Relaxed structures: Y4Co4Ga

Films of Y4Co4Ga with (010) faces were cut to different thicknesses. Each has the bulk's composition, and bare surfaces. The in-plane lattice was held at the bulk's, and all atoms relaxed.

Y4Co4Ga (C2/m), relaxed in PBEsol:
{"group": "C2/m", "cell": {"a": 10.023, "b": 4.012, "c": 8.745, "beta": 110.56}, "sites": [["Co", "4i", 0.0374, 0.5, 0.8554], ["Co", "4i", 0.0908, 0.5, 0.6203], ["Ga", "2a", 0, 0, 0], ["Y", "4i", 0.109, 0, 0.3846], ["Y", "4i", 0.246, 0, 0.8391]]}

The (010) surface of Y4Co4Ga (C2/m), 4.0 Å film, relaxed in PBEsol:
18
Lattice="8.7446 -0.0005 0 -3.5197 9.3853 0 0 0 15.0063" pbc="T T F"
Ga -1.76 4.693 6.182
Y 4.126 3.395 6.299
Y 1.099 5.99 6.299
Y 0.387 2.083 6.379
Y 4.838 7.302 6.379
Co 7.238 0.396 7.146
Co -2.014 8.989 7.146
Co 5.064 0.864 7.218
Co 0.161 8.52 7.218
Co 1.921 3.828 7.788
Co 3.304 5.557 7.788
Co -0.254 4.296 7.86
Co 5.479 5.089 7.86
Y 6.598 2.609 8.627
Y -1.373 6.775 8.627
Y 2.859 1.297 8.707
Y 2.366 8.087 8.707
Ga 0 0 8.824

The (010) surface of Y4Co4Ga (C2/m), 4.0 Å film, relaxed in r2SCAN:
18
Lattice="8.8374 0.0046 0 -3.5517 9.4497 0 0 0 15.0063" pbc="T T F"
Ga -1.776 4.725 6.21
Y 4.183 3.386 6.268
Y 1.102 6.068 6.268
Y 0.376 2.079 6.365
Y 4.91 7.375 6.365
Co 7.281 0.406 7.177
Co -1.995 9.048 7.177
Co 5.123 0.844 7.257
Co 0.162 8.611 7.257
Co 1.938 3.886 7.749
Co 3.347 5.568 7.749
Co -0.22 4.324 7.829
Co 5.505 5.131 7.829
Y 6.686 2.65 8.642
Y -1.4 6.804 8.642
Y 2.878 1.343 8.738
Y 2.408 8.111 8.738
Ga 0 0 8.796

The (010) surface of Y4Co4Ga (C2/m), 6.0 Å film, spin-polarized, relaxed in PBEsol:
27
Lattice="8.7446 -0.0005 0 -3.5197 9.3853 0 0 0 17.0126" pbc="T T F"
Y 0.408 2.257 6.383
Y 4.817 7.128 6.383
Co 5.184 0.758 6.522
Co 0.041 8.626 6.522
Co 7.415 0.324 6.625
Y 4.081 3.567 6.609
Y 1.144 5.818 6.609
Co -2.19 9.061 6.625
Ga -1.76 4.693 6.69
Ga 0 0 8.506
Y 2.998 1.005 8.506
Y 6.488 2.171 8.506
Co 1.942 3.794 8.506
Co -0.242 4.271 8.506
Co 5.467 5.114 8.506
Co 3.283 5.591 8.506
Y -1.263 7.214 8.506
Y 2.227 8.379 8.506
Ga -1.76 4.693 10.322
Co 7.415 0.324 10.388
Y 4.081 3.567 10.403
Y 1.144 5.818 10.403
Co -2.19 9.061 10.388
Co 5.184 0.758 10.49
Co 0.041 8.626 10.49
Y 0.408 2.257 10.63
Y 4.817 7.128 10.63

The (010) surface of Y4Co4Ga (C2/m), 8.0 Å film, relaxed in PBEsol:
36
Lattice="8.7446 -0.0005 0 -3.5197 9.3853 0 0 0 19.0189" pbc="T T F"
Y 0.417 2.16 6.444
Y 4.808 7.225 6.444
Y 4.114 3.469 6.455
Ga -1.76 4.693 6.504
Y 1.111 5.916 6.455
Co 5.174 0.774 6.705
Co 0.051 8.61 6.705
Co 7.386 0.335 6.936
Co -2.161 9.049 6.936
Co 1.897 3.843 8.16
Co 3.328 5.542 8.16
Co -0.275 4.321 8.285
Co 5.5 5.064 8.285
Y 3.027 1.013 8.596
Y 6.456 2.245 8.56
Y -1.231 7.14 8.56
Y 2.198 8.372 8.596
Ga 0 0 8.813
Ga -1.76 4.693 10.206
Y 3.958 3.679 10.423
Y 1.267 5.705 10.423
Y 0.529 2.447 10.459
Y 4.696 6.938 10.459
Co 7.259 0.371 10.734
Co -2.035 9.013 10.734
Co 5.088 0.849 10.859
Co 0.137 8.536 10.859
Co -0.402 4.357 12.083
Co 5.626 5.028 12.083
Co 1.811 3.918 12.314
Co 3.414 5.467 12.314
Ga 0 0 12.515
Y 2.871 1.223 12.564
Y 6.568 2.532 12.575
Y -1.343 6.852 12.575
Y 2.354 8.162 12.564

The (010) surface of Y4Co4Ga (C2/m), 8.0 Å film, relaxed in r2SCAN:
36
Lattice="8.8374 0.0046 0 -3.5517 9.4497 0 0 0 19.0189" pbc="T T F"
Y 0.399 2.166 6.402
Y 4.185 3.475 6.391
Y 1.101 5.98 6.391
Y 4.887 7.288 6.402
Ga -1.776 4.725 6.503
Co 5.252 0.737 6.675
Co 0.034 8.717 6.675
Co 7.466 0.324 6.935
Co -2.18 9.13 6.935
Co 1.898 3.923 8.115
Co 3.388 5.531 8.115
Co -0.261 4.369 8.262
Co 5.547 5.086 8.262
Y 3.059 1.029 8.581
Y 6.528 2.255 8.55
Y -1.243 7.199 8.55
Y 2.227 8.425 8.581
Ga 0 0 8.819
Ga -1.776 4.725 10.2
Y 4.003 3.7 10.438
Y 1.283 5.754 10.438
Y 0.533 2.474 10.469
Y 4.752 6.98 10.469
Co 7.323 0.361 10.757
Co -2.037 9.093 10.757
Co 5.164 0.806 10.904
Co 0.122 8.648 10.904
Co -0.404 4.405 12.084
Co 5.69 5.049 12.084
Co 1.81 3.992 12.344
Co 3.476 5.462 12.344
Ga 0 0 12.516
Y 2.877 1.255 12.628
Y 6.663 2.563 12.617
Y -1.377 6.891 12.617
Y 2.409 8.2 12.628
